Computed properties of Rb2CuF5 (P4/mmm)

The starting structure is a calculated one, made by putting other elements into a structure from the Materials Project or the Crystallography Open Database and relaxing it with the learned potential PET-OMat.

Method
The geometry is from r2SCAN (our DFT code, 500 eV cutoff) under symmetry constraints. Values from the hybrid HSE06 (our DFT code) and PBEsol (our DFT code) follow a separate relaxation.

Computing times, on virtual CPUs of a shared AMD EPYC server
Method | k-points | One run
r2SCAN (our DFT code) | 7×7×10 | 1.9 min on 1 CPU
PBEsol (our DFT code) | 7×7×10 | 68 s on 1 CPU
MGGAC (VASP) | 7×7×10 | not given
r2SCAN+rVV10 (our DFT code) | 7×7×10 | 59 s on 1 CPU
HSE06 (our DFT code) | 7×7×10 | 52 s on 16 CPUs
One run is the wall time to compute the 8-atom cell from scratch, at fixed geometry with those k-points, plus any analysis of its bands, orbitals and charges, which differs between methods.

Bulk Rb2CuF5 was computed with parallel spins. At its relaxed geometry under PBEsol, the lower of two antiparallel starts ends about 35 meV per magnetic atom lower, so the moment, gap and stability given are not the ground state's. That test may not hold for r2SCAN, which finds much larger moments.

Structure
data_Rb2CuF5
_symmetry_space_group_name_H-M 'P4/mmm'
_symmetry_Int_Tables_number 123
_cell_length_a 6.154
_cell_length_b 6.154
_cell_length_c 3.872
_cell_angle_alpha 90
_cell_angle_beta 90
_cell_angle_gamma 90
loop_
_atom_site_label
_atom_site_fract_x
_atom_site_fract_y
_atom_site_fract_z
F1 0 0 0.5
F2 0.2156 0.2156 0
Cu1 0 0 0
Rb1 0 0.5 0.5

Properties
Property | Method and value
Band gap (eV) | r2SCAN gives 0.12, HSE06 gives 2.30, PBEsol gives 0.00
Formation energy (eV/atom) | r2SCAN gives −2.425, HSE06 gives −2.269
Spin moment per atom (μB) | r2SCAN gives 0.25, HSE06 gives 0.25, PBEsol gives 0.12
Volume per atom (Å³) | r2SCAN gives 18.33, HSE06 gives 18.96

The r2SCAN gap is so narrow that the bands may be crossed or inverted.

Stability
At 0 K, r2SCAN finds no imaginary vibration at the zone centre.